Relaxed structures from a DFT study of Na on Zn's site in ZnInGaO4 (R3m)

They can include metastable forms and reference structures, such as a clean host or a free molecule. Learned potentials proposed many of the starting structures, and made any amorphous part.

A periodic cell (Ga9In9NaO36Zn8, charge -1), relaxed in r2SCAN:
63
Lattice="-4.966 -8.6013 0 4.966 -8.6013 0 -1.6553 -4.7785 8.5883" pbc="T T T"
Zn -0.009 -11.464 0.014
Zn -0.01 -5.73 0.007
Na -0.014 -17.196 0.052
O -0.005 -15.094 0.62
O -1.668 -12.431 0.567
O 1.658 -12.427 0.564
O 3.136 -9.653 0.62
O -3.158 -9.646 0.6
O -0.001 -9.543 0.566
O -1.669 -6.687 0.561
O 1.655 -6.69 0.556
O -0.01 -3.814 0.56
O -0.001 -17.201 2.47
Ga 0.001 -15.275 2.512
Ga -1.66 -12.424 2.528
Ga 1.655 -12.423 2.523
O -0.005 -11.464 2.484
Ga -3.3 -9.562 2.5
Ga -0.001 -9.551 2.528
Ga 3.298 -9.564 2.511
Ga -1.651 -6.689 2.533
Ga 1.648 -6.684 2.537
O 0.001 -5.733 2.487
Ga 0.003 -3.825 2.533
O -1.683 -14.33 2.583
O 1.681 -14.328 2.58
O -3.313 -11.487 2.558
O 3.319 -11.493 2.579
O -1.639 -8.587 2.558
O 1.637 -8.578 2.583
O -1.65 -18.15 4.473
O -3.336 -15.277 4.501
O -0.004 -15.3 4.474
O -4.941 -12.435 4.477
O -1.64 -12.408 4.487
O 1.607 -12.396 4.469
O -3.319 -9.552 4.464
O -0.007 -9.577 4.486
O -1.633 -6.707 4.477
In -0.005 -17.201 5.549
In -1.662 -14.334 5.533
In 1.663 -14.327 5.518
In -3.313 -11.463 5.53
In 3.307 -11.476 5.519
In -1.66 -8.602 5.53
In 1.651 -8.597 5.532
In -0.006 -11.462 5.575
In -0.016 -5.724 5.589
O -1.678 -4.763 6.5
O -1.662 -16.242 6.621
O -3.298 -13.362 6.611
O -0.013 -13.384 6.601
O -4.965 -10.506 6.595
O -1.671 -10.503 6.623
O 1.653 -10.498 6.602
O -0.007 -7.664 6.61
O -3.315 -7.648 6.595
Zn -0.008 -19.107 8.561
Zn 1.644 -16.245 8.561
Zn -3.307 -13.378 8.575
Zn -0.009 -13.383 8.567
Zn 1.652 -10.504 8.567
Zn 0 -7.651 8.575

A periodic cell (Ga9In9NaO36Zn8, charge +1), relaxed in r2SCAN:
63
Lattice="-4.966 -8.6013 0 4.966 -8.6013 0 -1.6553 -4.7785 8.5883" pbc="T T T"
Zn 1.654 -14.332 0.006
Zn 0.005 -11.471 0.015
Zn 3.305 -11.471 0.006
Zn 0.02 -5.746 0.038
Na 4.469 -8.317 0.116
O 1.696 -6.714 0.544
O 1.667 -12.432 0.57
O -1.725 -12.312 0.572
O -0.134 -9.553 0.572
O -1.659 -6.681 0.566
O -0.01 -3.824 0.566
O -0.041 -14.93 0.651
O 2.977 -9.704 0.652
O -0.008 -17.197 2.357
O -3.353 -11.305 2.398
O -1.817 -8.643 2.399
Ga -0.021 -15.226 2.506
Ga -1.67 -12.362 2.52
Ga 1.692 -12.444 2.519
O 0.047 -11.494 2.545
Ga -0.061 -9.573 2.52
Ga 3.243 -9.57 2.507
Ga -1.654 -6.703 2.525
Ga 1.674 -6.699 2.503
O 0.015 -5.741 2.53
Ga 0.013 -3.815 2.525
O -1.699 -14.266 2.596
O 1.693 -14.337 2.636
O 3.331 -11.499 2.639
O 1.574 -8.596 2.595
Ga -3.421 -9.492 2.822
O -1.578 -18.116 4.449
O 0.005 -15.378 4.449
O -3.222 -15.342 4.455
O -4.901 -12.453 4.504
O -1.654 -12.357 4.464
O -0.058 -9.59 4.465
O -1.597 -6.73 4.505
O 1.773 -12.492 4.578
O -3.322 -9.55 4.648
In 1.649 -14.431 5.453
In -1.602 -14.346 5.485
In 3.391 -11.414 5.451
In 1.691 -8.64 5.486
In 0.163 -5.827 5.463
In 0.038 -11.49 5.554
In -0.009 -17.197 5.696
In -3.263 -11.5 5.659
In -1.604 -8.626 5.659
O -1.651 -16.247 6.635
O -3.177 -13.41 6.575
O 0.07 -13.422 6.575
O -4.966 -10.559 6.63
O 1.727 -10.55 6.574
O 0.093 -7.744 6.575
O -3.27 -7.621 6.631
O -1.601 -10.543 6.668
O -1.086 -5.11 7
O -5.284 -14.151 8.295
Zn -3.352 -18.976 8.546
Zn -0.142 -13.414 8.547
Zn -3.391 -13.346 8.521
Zn -0.07 -7.594 8.521

A periodic cell (Ga9In9NaO36Zn8, atomic moments summing to 0.9 μB), relaxed in r2SCAN:
63
Lattice="-4.966 -8.6013 0 4.966 -8.6013 0 -1.6553 -4.7785 8.5883" pbc="T T T"
Na -0.018 -17.192 0.05
Zn -0.005 -11.466 0.018
Zn -0.012 -5.729 0.009
O -0.015 -15.078 0.614
O -1.669 -12.432 0.553
O 1.66 -12.426 0.557
O -3.138 -9.657 0.589
O 3.118 -9.652 0.613
O 0.001 -9.541 0.552
O -1.673 -6.69 0.551
O 1.653 -6.689 0.552
O -0.01 -3.809 0.55
O 0.006 -17.206 2.429
Ga -0.001 -15.276 2.527
Ga -1.657 -12.426 2.544
Ga 1.657 -12.424 2.536
O -3.31 -11.486 2.526
O -0.005 -11.464 2.458
Ga -3.297 -9.564 2.529
Ga 0.001 -9.553 2.544
Ga 3.297 -9.563 2.529
O -1.639 -8.592 2.526
Ga -1.651 -6.69 2.543
Ga 1.647 -6.684 2.545
O -0.002 -5.732 2.469
Ga 0.003 -3.825 2.543
O -1.682 -14.329 2.561
O 1.68 -14.331 2.558
O 3.32 -11.49 2.557
O 1.638 -8.58 2.561
O -1.644 -18.147 4.475
O -3.334 -15.278 4.5
O -0.005 -15.307 4.474
O -4.937 -12.431 4.476
O -1.644 -12.407 4.488
O 1.61 -12.397 4.469
O -3.32 -9.552 4.473
O -0.009 -9.575 4.487
O -1.634 -6.712 4.476
In -1.66 -14.335 5.539
In 1.661 -14.331 5.525
In -3.314 -11.465 5.548
In 3.31 -11.475 5.527
In -1.66 -8.6 5.548
In 1.653 -8.597 5.54
In -0.005 -17.2 5.571
In -0.006 -11.463 5.578
In -0.013 -5.725 5.588
O -1.675 -4.766 6.501
O -1.666 -16.24 6.631
O -3.297 -13.366 6.621
O -0.012 -13.382 6.606
O -4.967 -10.508 6.608
O -1.67 -10.504 6.63
O 1.652 -10.499 6.608
O -0.004 -7.662 6.621
O -3.314 -7.646 6.608
Zn -0.008 -19.102 8.57
Zn 1.641 -16.246 8.569
Zn -3.299 -13.37 8.576
Zn -0.015 -13.371 8.559
Zn 1.64 -10.504 8.561
Zn -0.004 -7.661 8.577

A periodic cell (Ga25In25NaO100Zn24, charge -1), relaxed in r2SCAN:
175
Lattice="-8.2766 -4.7785 8.5883 0 9.557 8.5883 -8.2766 4.7785 -8.5883" pbc="T T T"
Na -8.277 4.779 -8.554
Ga -9.944 3.814 -6.099
Ga -6.608 3.815 -6.1
O -8.276 4.778 -6.13
Ga -8.275 6.704 -6.099
O -9.932 3.823 -4.137
O -6.623 3.823 -4.138
O -8.278 6.689 -4.137
In -9.932 1.91 -3.068
In -6.622 1.91 -3.067
In -11.588 4.778 -3.068
In -8.278 4.778 -3.076
In -4.966 4.778 -3.067
In -9.933 7.645 -3.068
In -6.621 7.645 -3.068
In -13.244 1.91 -3.048
In -3.311 1.91 -3.048
In -8.277 10.513 -3.047
O -11.581 2.87 -1.995
O -8.278 2.87 -2
O -4.973 2.87 -1.995
O -9.93 5.732 -1.999
O -6.625 5.732 -2
O -8.277 8.593 -1.994
Zn -11.583 2.868 -0.026
Zn -8.275 2.871 -0.032
Zn -4.968 2.867 -0.026
Zn -9.926 5.729 -0.032
Zn -6.626 5.729 -0.032
Zn -3.324 5.736 -0.02
Zn -8.276 8.595 -0.026
Zn -4.969 8.586 -0.019
O -13.231 1.918 0.547
O -9.925 1.917 0.548
O -6.626 1.917 0.548
O -3.32 1.916 0.547
O -11.577 4.778 0.549
O -8.276 4.777 0.549
O -4.975 4.778 0.548
O -9.928 7.635 0.549
O -6.624 7.635 0.548
O -8.277 10.498 0.547
Ga -8.274 -0.959 2.52
Ga -11.583 -0.947 2.514
Ga -4.967 -0.947 2.515
O -13.217 0.023 2.544
O -9.922 0.007 2.508
O -6.628 0.007 2.508
O -3.334 0.023 2.546
Ga -13.227 1.918 2.521
Ga -9.925 1.913 2.521
Ga -6.625 1.913 2.521
Ga -3.323 1.917 2.521
O -14.863 2.874 2.545
O -11.572 2.873 2.505
O -8.275 2.87 2.508
O -4.978 2.873 2.505
O -1.688 2.874 2.545
Ga -14.885 4.774 2.515
Ga -11.579 4.779 2.521
Ga -8.275 4.776 2.522
Ga -4.97 4.779 2.521
Ga -1.664 4.774 2.515
O -13.228 5.734 2.509
O -9.925 5.729 2.508
O -6.624 5.73 2.508
O -3.321 5.735 2.508
Ga -13.24 7.643 2.521
Ga -9.929 7.637 2.521
Ga -6.62 7.637 2.521
Ga -3.308 7.644 2.52
O -11.581 8.588 2.509
O -8.275 8.584 2.505
O -4.968 8.588 2.508
Ga -11.578 10.503 2.515
Ga -8.275 10.496 2.521
Ga -4.973 10.504 2.515
O -9.921 11.434 2.545
O -6.629 11.434 2.543
O -11.579 -0.959 4.469
O -8.277 -0.963 4.471
O -4.975 -0.96 4.47
O -13.225 1.92 4.482
O -9.928 1.912 4.477
O -6.625 1.912 4.477
O -3.328 1.921 4.483
O -14.896 4.787 4.47
O -11.584 4.781 4.477
O -8.276 4.778 4.479
O -4.969 4.78 4.477
O -1.657 4.787 4.47
O -13.251 7.649 4.471
O -9.933 7.641 4.477
O -6.621 7.64 4.477
O -3.305 7.648 4.47
O -11.595 10.506 4.47
O -8.277 10.492 4.482
O -4.96 10.506 4.469
In -8.277 -2.881 5.53
In -9.931 -0.005 5.545
In -6.623 -0.006 5.546
In -13.247 5.737 5.546
In -3.307 5.737 5.546
In -14.91 8.608 5.537
In -11.593 8.602 5.546
In -4.962 8.602 5.545
In -1.644 8.607 5.531
In -11.586 2.868 5.552
In -8.277 2.865 5.554
In -4.968 2.867 5.554
In -9.934 5.734 5.554
In -6.62 5.734 5.554
In -8.277 8.598 5.552
O -9.937 -1.911 6.596
O -6.618 -1.912 6.596
O -8.277 0.949 6.611
O -11.589 0.951 6.603
O -4.965 0.951 6.603
O -13.247 3.822 6.603
O -9.932 3.823 6.613
O -6.622 3.822 6.615
O -3.306 3.823 6.603
O -14.9 6.684 6.597
O -11.592 6.692 6.611
O -8.277 6.688 6.613
O -4.961 6.692 6.611
O -1.654 6.686 6.596
O -13.239 9.56 6.597
O -9.935 9.56 6.603
O -6.619 9.559 6.603
O -3.314 9.56 6.596
Zn -9.939 -1.897 8.566
Zn -6.612 -1.898 8.566
Zn -8.275 0.934 8.584
Zn -4.951 0.958 8.569
Zn -9.931 3.82 8.583
Zn -6.619 3.82 8.585
Zn -3.306 3.807 8.569
Zn -14.889 6.674 8.569
Zn -11.604 6.698 8.583
Zn -8.274 6.688 8.583
Zn -4.947 6.698 8.584
Zn -1.664 6.675 8.566
Zn -13.225 9.555 8.569
Zn -9.92 9.565 8.568
Zn -6.63 9.565 8.568
Zn -3.327 9.555 8.566
O -9.954 0.02 9.138
O -6.596 0.02 9.139
O -11.588 2.864 9.137
O -8.275 2.858 9.132
O -4.962 2.864 9.138
O -13.236 5.702 9.138
O -9.937 5.736 9.131
O -6.613 5.736 9.132
O -3.316 5.701 9.139
O -11.556 8.61 9.138
O -8.275 8.601 9.137
O -4.995 8.609 9.138
O -8.276 -2.663 9.188
O -14.723 8.499 9.188
O -1.832 8.498 9.188
O -8.274 0.934 11.071
Ga -8.275 2.853 11.099
O -9.93 3.82 11.077
O -6.618 3.82 11.075
Ga -9.941 5.738 11.097
Ga -6.608 5.738 11.099
O -11.602 6.698 11.069
O -8.274 6.688 11.077
O -4.947 6.698 11.07
O -8.275 2.836 13.029
O -9.96 5.75 13.028
O -6.594 5.747 13.029
O -8.28 4.78 15.067

A periodic cell (Ga25In25NaO100Zn24, charge +1), relaxed in r2SCAN:
175
Lattice="-8.2766 -4.7785 8.5883 0 9.557 8.5883 -8.2766 4.7785 -8.5883" pbc="T T T"
O -8.273 4.786 -6.187
Ga -9.993 3.807 -6.055
Ga -8.288 6.765 -6.054
Ga -6.706 3.878 -5.781
O -9.901 3.853 -4.114
O -8.281 6.659 -4.114
O -6.638 3.839 -3.951
In -9.909 1.918 -3.084
In -11.598 4.787 -3.059
In -6.609 7.633 -3.085
In -9.938 7.662 -3.059
In -13.215 1.903 -3.048
In -3.305 1.914 -3.046
In -8.25 10.504 -3.049
In -6.617 1.908 -2.911
In -8.311 4.806 -2.92
In -4.954 4.786 -2.912
O -11.568 2.875 -2.004
O -9.968 5.762 -1.963
O -8.268 8.591 -2.004
O -8.302 2.866 -1.938
O -4.931 2.854 -1.921
O -6.626 5.768 -1.939
Zn -6.673 -0.006 0.029
Zn -3.42 0.003 0.002
Zn -11.582 2.861 -0.038
Zn -8.299 2.865 0.031
Zn -13.22 5.735 -0.003
Zn -9.933 5.744 0.005
Zn -6.622 5.766 0.03
Zn -11.569 8.597 -0.004
Zn -8.265 8.612 -0.037
Zn -4.964 2.873 0.056
Na -0.408 0.251 0.172
O -13.252 1.913 0.532
O -11.574 4.761 0.549
O -8.279 10.53 0.533
O -9.951 1.886 0.554
O -6.632 1.909 0.559
O -3.291 1.909 0.577
O -8.273 4.785 0.551
O -4.96 4.801 0.557
O -9.905 7.655 0.55
O -6.606 7.685 0.555
O -13.378 -0.068 2.356
O -6.625 11.629 2.356
Ga -11.636 -0.969 2.516
Ga -4.998 -0.951 2.549
Ga -8.308 -0.945 2.52
O -9.982 -0.016 2.512
O -6.657 0.01 2.518
Ga -13.257 1.887 2.505
Ga -9.949 1.898 2.519
Ga -6.639 1.919 2.535
O -11.603 2.84 2.504
O -8.296 2.868 2.493
O -4.988 2.888 2.492
Ga -14.88 4.782 2.518
Ga -11.57 4.758 2.509
Ga -8.272 4.785 2.521
Ga -4.972 4.801 2.533
Ga -1.667 4.816 2.546
O -13.212 5.72 2.499
O -9.923 5.737 2.496
O -6.624 5.761 2.493
O -3.328 5.772 2.517
Ga -13.199 7.628 2.5
Ga -9.9 7.652 2.511
Ga -6.614 7.677 2.52
Ga -3.329 7.679 2.52
O -11.554 8.594 2.502
O -8.256 8.639 2.505
O -4.972 8.661 2.512
Ga -11.576 10.507 2.519
Ga -8.257 10.548 2.506
Ga -4.975 10.569 2.517
O -3.37 0.036 2.611
Ga -3.335 1.932 2.561
O -14.856 2.875 2.575
O -1.711 2.912 2.612
O -9.912 11.44 2.575
O -13.136 7.591 4.442
O -5.004 -0.965 4.498
O -11.641 -0.939 4.477
O -8.29 -0.909 4.473
O -13.222 1.821 4.463
O -9.92 1.902 4.471
O -6.621 1.927 4.483
O -3.342 1.937 4.514
O -11.543 4.742 4.457
O -14.877 4.765 4.457
O -8.255 4.774 4.469
O -4.971 4.782 4.482
O -1.659 4.827 4.497
O -9.872 7.636 4.459
O -3.351 7.645 4.474
O -6.602 7.651 4.472
O -11.56 10.512 4.458
O -8.183 10.551 4.464
O -5.003 10.56 4.478
In -8.231 -2.777 5.507
In -9.94 0.012 5.549
In -11.573 2.843 5.53
In -13.183 5.677 5.516
In -9.9 5.723 5.537
In -14.739 8.516 5.465
In -1.704 8.528 5.508
In -11.503 8.588 5.517
In -8.243 8.611 5.531
In -4.974 8.612 5.549
In -6.617 0.029 5.569
In -8.272 2.87 5.554
In -4.973 2.879 5.585
In -6.614 5.739 5.554
In -3.326 5.728 5.568
O -14.821 6.58 6.537
O -13.104 9.555 6.538
O -9.911 -1.927 6.606
O -6.618 -1.913 6.607
O -11.558 0.959 6.644
O -8.282 0.959 6.625
O -4.968 0.957 6.623
O -13.219 3.778 6.59
O -9.923 3.816 6.608
O -6.626 3.833 6.626
O -3.306 3.835 6.623
O -11.542 6.67 6.592
O -8.259 6.696 6.609
O -4.965 6.704 6.626
O -1.646 6.698 6.608
O -6.603 9.54 6.646
O -9.876 9.57 6.59
O -3.28 9.557 6.607
O -15.124 8.737 8.338
Zn -14.931 6.686 8.485
Zn -11.57 6.684 8.548
Zn -13.252 9.596 8.486
Zn -6.622 -1.875 8.577
Zn -9.983 -1.804 8.588
Zn -11.599 1.016 8.615
Zn -8.268 0.974 8.597
Zn -9.915 3.836 8.567
Zn -6.614 3.827 8.588
Zn -13.244 3.866 8.559
Zn -8.27 6.679 8.567
Zn -4.973 6.688 8.6
Zn -1.682 6.684 8.578
Zn -9.966 9.543 8.559
O -4.961 2.873 9.141
O -13.253 5.792 9.138
O -11.639 8.589 9.138
O -8.308 -2.518 9.248
O -6.607 0.041 9.154
O -9.949 0.081 9.174
O -11.586 2.929 9.155
O -8.273 2.894 9.176
O -9.927 5.74 9.165
O -6.636 5.728 9.178
O -3.334 5.715 9.156
O -1.96 8.469 9.246
O -8.323 8.58 9.155
O -5.038 8.59 9.176
O -8.267 0.982 11.139
Ga -8.261 2.88 11.135
Ga -9.904 5.726 11.123
Ga -6.618 5.725 11.136
O -4.978 6.681 11.141
O -9.927 3.831 11.164
O -6.588 3.811 11.162
O -11.549 6.673 11.171
O -8.274 6.693 11.165
O -8.261 2.926 13.121
O -6.658 5.702 13.122
O -9.834 5.685 13.177
O -7.619 4.404 15.678

A periodic cell (Ga9In9NaO36Zn8, charge +1), relaxed in HSE06:
63
Lattice="-4.966 -8.6013 0 4.966 -8.6013 0 -1.6553 -4.7785 8.5883" pbc="T T T"
Zn -0.004 -11.467 0.008
Zn 0.002 -5.735 0.031
Na 4.534 -8.352 0.131
O 1.674 -6.701 0.544
O 1.665 -12.43 0.561
O -1.723 -12.322 0.582
O -0.123 -9.551 0.582
O -1.671 -6.684 0.572
O -0.013 -3.812 0.572
O -0.042 -14.954 0.661
O 2.998 -9.69 0.661
O 0.003 -17.203 2.393
O -3.355 -11.32 2.439
O -1.805 -8.635 2.439
Ga -0.027 -15.228 2.507
Ga -1.667 -12.37 2.526
Ga 1.688 -12.442 2.503
O 0.051 -11.497 2.537
Ga -0.052 -9.573 2.526
Ga 3.243 -9.564 2.507
Ga -1.665 -6.699 2.529
Ga 1.657 -6.69 2.503
O 0.002 -5.734 2.528
Ga 0.004 -3.809 2.529
O -1.712 -14.274 2.582
O 1.686 -14.327 2.636
O 3.319 -11.499 2.637
O 1.574 -8.582 2.583
Ga -3.405 -9.502 2.821
O -1.6 -18.108 4.445
O -0.015 -15.363 4.445
O -3.239 -15.332 4.467
O -4.925 -12.454 4.514
O -1.644 -12.359 4.462
O -0.051 -9.598 4.463
O -1.609 -6.71 4.514
O 1.772 -12.491 4.599
O -3.331 -9.545 4.647
In 1.623 -14.434 5.424
In 3.38 -11.39 5.423
In -1.604 -14.339 5.487
In 1.684 -8.643 5.488
In 0.144 -5.817 5.469
In -3.272 -11.491 5.631
In 0.031 -11.486 5.565
In -1.616 -8.623 5.631
In -0.013 -17.195 5.678
O -1.654 -16.247 6.62
O -3.163 -13.388 6.552
O 0.064 -13.419 6.572
O -4.981 -10.552 6.61
O 1.722 -10.547 6.571
O 0.082 -7.768 6.552
O -3.283 -7.612 6.611
O -1.618 -10.533 6.651
O -0.968 -5.176 7.1
O -5.203 -14.198 8.31
Zn -3.349 -13.33 8.498
Zn -0.063 -7.637 8.499
Zn -0.014 -19.107 8.581
Zn -3.351 -18.996 8.556
Zn 1.643 -16.238 8.581
Zn -0.123 -13.405 8.557

A periodic cell (Ga9In9NaO36Zn8, charge -1), relaxed in HSE06:
63
Lattice="-4.966 -8.6013 0 4.966 -8.6013 0 -1.6553 -4.7785 8.5883" pbc="T T T"
Na -0.014 -17.196 0.042
Zn -0.006 -11.465 0.01
Zn -0.007 -5.73 0.006
O -0.003 -15.092 0.627
O -1.664 -12.43 0.57
O 1.659 -12.427 0.565
O 3.136 -9.655 0.629
O -3.156 -9.646 0.61
O 0 -9.547 0.57
O -1.665 -6.687 0.564
O 1.656 -6.691 0.564
O -0.007 -3.815 0.564
O -0.002 -17.201 2.477
Ga -0.002 -15.273 2.512
Ga -1.663 -12.425 2.528
Ga 1.653 -12.423 2.52
O -0.008 -11.463 2.488
Ga -3.301 -9.563 2.502
Ga 3.294 -9.564 2.513
Ga -0.003 -9.55 2.529
Ga -1.653 -6.69 2.536
Ga 1.646 -6.684 2.544
O -0.001 -5.734 2.498
Ga 0.002 -3.825 2.536
O -1.688 -14.329 2.587
O 1.682 -14.329 2.581
O -3.315 -11.489 2.56
O 3.318 -11.494 2.581
O -1.639 -8.586 2.56
O 1.634 -8.576 2.588
O -1.652 -18.151 4.477
O -3.329 -15.279 4.511
O -0.005 -15.296 4.475
O -4.938 -12.429 4.48
O -1.644 -12.41 4.488
O 1.607 -12.396 4.465
O -3.316 -9.554 4.468
O -0.006 -9.574 4.49
O -1.637 -6.71 4.48
In -0.002 -17.198 5.541
In -1.658 -14.328 5.535
In 1.659 -14.323 5.511
In -3.31 -11.464 5.529
In 3.303 -11.479 5.511
In -1.66 -8.602 5.529
In 1.649 -8.599 5.535
In -0.006 -11.466 5.566
In -0.014 -5.725 5.576
O -1.676 -4.766 6.479
O -1.66 -16.242 6.607
O -3.302 -13.364 6.604
O -0.009 -13.381 6.598
O -4.969 -10.506 6.585
O -1.669 -10.502 6.613
O 1.652 -10.501 6.596
O -0.008 -7.658 6.604
O -3.315 -7.643 6.587
Zn -0.007 -19.106 8.562
Zn 1.644 -16.245 8.563
Zn -3.306 -13.381 8.577
Zn -0.009 -13.385 8.571
Zn 1.655 -10.503 8.57
Zn 0.003 -7.649 8.577

A periodic cell (Ga9In9NaO36Zn8, net moment 1 μB), relaxed in HSE06:
63
Lattice="-4.966 -8.6013 0 4.966 -8.6013 0 -1.6553 -4.7785 8.5883" pbc="T T T"
Zn -0.016 -11.468 0.011
Na -4.928 -8.567 0.027
O -0.004 -15.093 0.63
O -1.663 -12.423 0.567
O 1.659 -12.418 0.565
O 3.066 -9.666 0.566
O -3.149 -9.645 0.615
O 0.027 -9.545 0.557
O -1.654 -6.689 0.559
O 1.648 -6.679 0.561
O -0.007 -3.813 0.565
O -0.04 -17.228 2.418
Ga -0.007 -15.268 2.508
Ga -1.666 -12.424 2.526
Ga 1.654 -12.414 2.527
O -0.008 -11.459 2.482
O 3.316 -11.438 2.514
Ga -3.292 -9.571 2.503
Ga 0.011 -9.554 2.537
O -1.621 -8.594 2.54
O 1.687 -8.61 2.514
Ga -1.643 -6.692 2.526
Ga 1.651 -6.686 2.544
O 0.007 -5.727 2.502
Ga 0.002 -3.818 2.543
O -1.692 -14.327 2.574
O 1.687 -14.321 2.571
O -3.318 -11.492 2.555
Ga 3.317 -9.556 2.671
O -3.332 -15.311 4.496
O -0.005 -15.318 4.457
O -4.969 -12.413 4.477
O -1.647 -12.408 4.479
O 1.632 -12.379 4.455
O 0.021 -9.557 4.48
O -3.331 -9.539 4.456
O -1.638 -6.716 4.464
O -1.652 -18.154 4.553
In -1.665 -14.332 5.51
In 1.661 -14.325 5.468
In -3.314 -11.464 5.519
In -0.004 -11.457 5.537
In -1.654 -8.601 5.512
In 0.007 -17.194 5.582
In 3.301 -11.49 5.578
In 1.641 -8.594 5.598
In -0.02 -5.729 5.555
O -1.69 -4.795 6.489
O -1.655 -16.226 6.615
O -3.307 -13.372 6.586
O -0.006 -13.379 6.56
O -4.954 -10.51 6.604
O -1.667 -10.498 6.592
O 1.639 -10.513 6.613
O -0.02 -7.651 6.607
O -3.304 -7.635 6.583
Zn -0.114 -13.292 8.494
Zn -3.316 -7.761 8.526
Zn -3.313 -19.094 8.581
Zn -4.958 -16.248 8.576
Zn -3.31 -13.38 8.563
Zn -4.967 -10.514 8.577
Zn -1.666 -10.501 8.573

A periodic cell (Ga9In9NaO36Zn8, net moment 1 μB), relaxed in HSE06:
63
Lattice="-4.966 -8.6013 0 4.966 -8.6013 0 -1.6553 -4.7785 8.5883" pbc="T T T"
Zn 0.003 -11.47 0.003
Na 4.898 -8.562 0.004
Zn 0.003 -5.734 0.018
O -0.007 -15.097 0.636
O -1.665 -12.416 0.569
O 1.65 -12.421 0.575
O -3.095 -9.677 0.558
O -0.015 -9.552 0.567
O 3.137 -9.648 0.636
O -1.665 -6.682 0.569
O 1.658 -6.692 0.565
O -0.01 -3.816 0.569
O 0.035 -17.224 2.42
Ga 0 -15.265 2.514
Ga -1.661 -12.415 2.546
Ga 1.653 -12.422 2.528
O -0.013 -11.46 2.498
O -3.307 -11.427 2.492
Ga -0.01 -9.556 2.546
Ga 3.288 -9.571 2.515
O -1.69 -8.626 2.49
Ga -1.661 -6.694 2.538
Ga 1.647 -6.685 2.539
O -0.005 -5.73 2.517
Ga 0.002 -3.815 2.539
O -1.691 -14.315 2.578
O 1.685 -14.327 2.577
O 3.319 -11.498 2.578
O 1.619 -8.581 2.577
Ga -3.326 -9.549 2.672
O -1.636 -18.141 4.464
O -3.323 -15.284 4.501
O -0.005 -15.316 4.463
O -4.908 -12.404 4.466
O -1.669 -12.396 4.49
O 1.607 -12.396 4.466
O -3.322 -9.55 4.548
O -0.032 -9.559 4.491
O -1.643 -6.75 4.465
In -1.655 -14.33 5.522
In 1.66 -14.327 5.5
In 3.306 -11.476 5.5
In 1.651 -8.602 5.523
In -0.01 -5.728 5.516
In -0.018 -17.191 5.593
In -3.311 -11.467 5.59
In -0.007 -11.464 5.561
In -1.656 -8.6 5.591
O -1.651 -4.781 6.456
O -1.672 -16.236 6.607
O -3.311 -13.378 6.6
O -0.011 -13.386 6.588
O -4.984 -10.513 6.604
O -1.658 -10.509 6.635
O 1.656 -10.499 6.587
O -3.318 -7.628 6.604
O -0.001 -7.644 6.602
Zn -3.201 -13.309 8.535
Zn -0.002 -7.773 8.538
Zn -0.018 -19.092 8.576
Zn 1.627 -16.243 8.576
Zn -0.004 -13.383 8.565
Zn 1.656 -10.509 8.565

A periodic cell (Ga9In9NaO36Zn8, charge +1), relaxed in DD-RSH-CAM:
63
Lattice="-4.966 -8.6013 0 4.966 -8.6013 0 -1.6553 -4.7785 8.5883" pbc="T T T"
Zn -0.009 -11.463 0.014
Zn -0.004 -5.732 0.034
Na 4.611 -8.397 0.175
O 1.666 -12.43 0.569
O -1.719 -12.335 0.59
O -0.11 -9.547 0.59
O -1.675 -6.683 0.582
O 1.665 -6.696 0.554
O -0.016 -3.809 0.582
O -0.041 -14.98 0.666
O 3.02 -9.678 0.666
O 0.012 -17.209 2.41
Ga -0.032 -15.232 2.509
Ga -1.668 -12.375 2.527
Ga 1.68 -12.438 2.505
O 0.043 -11.493 2.528
O -3.356 -11.326 2.453
Ga -0.049 -9.57 2.527
Ga 3.244 -9.558 2.509
O -1.801 -8.632 2.453
Ga -1.672 -6.694 2.531
Ga 1.649 -6.686 2.507
O -0.007 -5.729 2.528
Ga -0.004 -3.806 2.531
O -1.714 -14.279 2.578
O 1.677 -14.324 2.636
O 3.312 -11.492 2.636
O 1.577 -8.578 2.578
Ga -3.395 -9.508 2.833
O -1.61 -18.096 4.441
O -0.031 -15.361 4.441
O -3.249 -15.326 4.463
O -4.941 -12.455 4.517
O -1.644 -12.362 4.457
O -0.048 -9.597 4.457
O -1.616 -6.695 4.517
O 1.766 -12.487 4.592
O -3.333 -9.544 4.653
In 1.602 -14.432 5.401
In 3.368 -11.372 5.4
In -1.617 -14.336 5.486
In 1.675 -8.633 5.486
In 0.143 -5.816 5.474
In -3.277 -11.492 5.621
In 0.024 -11.482 5.56
In -1.617 -8.617 5.62
In -0.019 -17.191 5.671
O -3.164 -13.377 6.536
O 0.073 -7.772 6.536
O -1.655 -16.246 6.609
O 0.057 -13.417 6.554
O -4.991 -10.546 6.595
O -1.627 -10.528 6.64
O 1.717 -10.541 6.554
O -3.293 -7.606 6.595
O -0.922 -5.203 7.136
O -5.148 -14.23 8.325
Zn -3.329 -13.328 8.492
Zn -0.054 -7.655 8.492
Zn -0.021 -19.107 8.581
Zn -3.346 -19.014 8.56
Zn 1.639 -16.233 8.581
Zn -0.104 -13.4 8.56
